Relaxed structures: GeSi2O6

In GeSi2O6, every Ge atom was replaced by Zr or Sn. Each began in the structure of GeSi2O6, and the atoms and the lattice relaxed within its symmetry.

GeSi2O6 (C222), unstable to distortion according to a learned potential, relaxed in r2SCAN+rVV10:
{"group": "C222", "cell": {"a": 5.11, "b": 8.986, "c": 5.644}, "sites": [["Ge", "2c", 0, 0.5, 0.5], ["O", "4g", 0, 0.2173, 0], ["O", "8l", 0.2075, 0.3953, 0.6735], ["Si", "4k", 0.25, 0.25, 0.836]]}

ZrSi2O6 (C222), unstable to distortion according to a learned potential, relaxed in r2SCAN:
{"group": "C222", "cell": {"a": 5.164, "b": 9.908, "c": 5.995}, "sites": [["O", "4g", 0, 0.2245, 0], ["O", "8l", 0.2073, 0.3818, 0.6897], ["Si", "4k", 0.25, 0.25, 0.8445], ["Zr", "2c", 0, 0.5, 0.5]]}

ZrSi2O6 (C222), unstable to distortion according to a learned potential, relaxed in r2SCAN+rVV10:
{"group": "C222", "cell": {"a": 5.156, "b": 9.883, "c": 5.986}, "sites": [["O", "4g", 0, 0.2247, 0], ["O", "8l", 0.2091, 0.3822, 0.6893], ["Si", "4k", 0.25, 0.25, 0.8443], ["Zr", "2c", 0, 0.5, 0.5]]}

SnSi2O6 (C222), unstable to distortion according to a learned potential, relaxed in r2SCAN+rVV10:
{"group": "C222", "cell": {"a": 5.184, "b": 9.485, "c": 5.851}, "sites": [["O", "4g", 0, 0.2327, 0], ["O", "8l", 0.2304, 0.3898, 0.6845], ["Si", "4k", 0.25, 0.25, 0.8405], ["Sn", "2c", 0, 0.5, 0.5]]}

SnSi2O6 (C222), held on the lattice of GeSi2O6, relaxed in r2SCAN+rVV10:
{"group": "C222", "cell": {"a": 5.11, "b": 8.986, "c": 5.644}, "sites": [["O", "4g", 0, 0.2562, 0], ["O", "8l", 0.2374, 0.1027, 0.6775], ["Si", "4k", 0.25, 0.25, 0.8355], ["Sn", "2c", 0, 0.5, 0.5]]}
